Relaxed structures: MgSnAs2

The amount of Ga in MgSnAs2 was varied, by putting it in place of one Mg atom in cells of 32 and 16 atoms. In each cell the atoms and the lattice relaxed.

Ga substituting for Mg in MgSnAs2 (I-42d), 12.5% Ga, relaxed in PBE (VASP):
{"group": "I-4", "cell": {"a": 8.701, "c": 24.157}, "sites": [["As", "8g", 0.0001, 0.7485, 0.187], ["As", "8g", 0.0003, 0.7552, 0.4355], ["As", "8g", 0.0012, 0.7393, 0.6897], ["As", "8g", 0.0027, 0.2503, 0.939], ["Ga", "2d", 0, 0.5, 0.75], ["Mg", "2a", 0, 0, 0], ["Mg", "2b", 0, 0, 0.5], ["Mg", "2c", 0, 0.5, 0.25], ["Mg", "8g", 0.2471, 0.2498, 0.8747], ["Sn", "4e", 0, 0, 0.2489], ["Sn", "4f", 0, 0.5, 0.0027], ["Sn", "8g", 0.2443, 0.7493, 0.875]]}

Ga substituting for Mg in MgSnAs2 (I-42d), 25% Ga, relaxed in PBE (VASP):
16
Lattice="-3.0659 3.072 6.0619 3.0659 -3.072 6.0619 6.1331 6.1454 0" pbc="T T T"
Sn 6.133 3.073 3.05
Mg 3.067 6.145 3.074
As 1.593 1.436 4.47
As 4.575 4.623 4.594
Sn 3.066 -3.012 6.063
Mg 0.031 -0.012 6.057
Mg 6.102 0.013 6.057
Sn 3.067 3.012 6.063
As 4.632 1.538 7.601
As -1.439 1.617 7.583
As 1.439 4.528 7.583
As 7.633 4.608 7.601
Ga 0 3.072 9.05
Sn 3.066 0 9.079
As 1.474 1.637 10.532
As 4.624 4.595 10.656
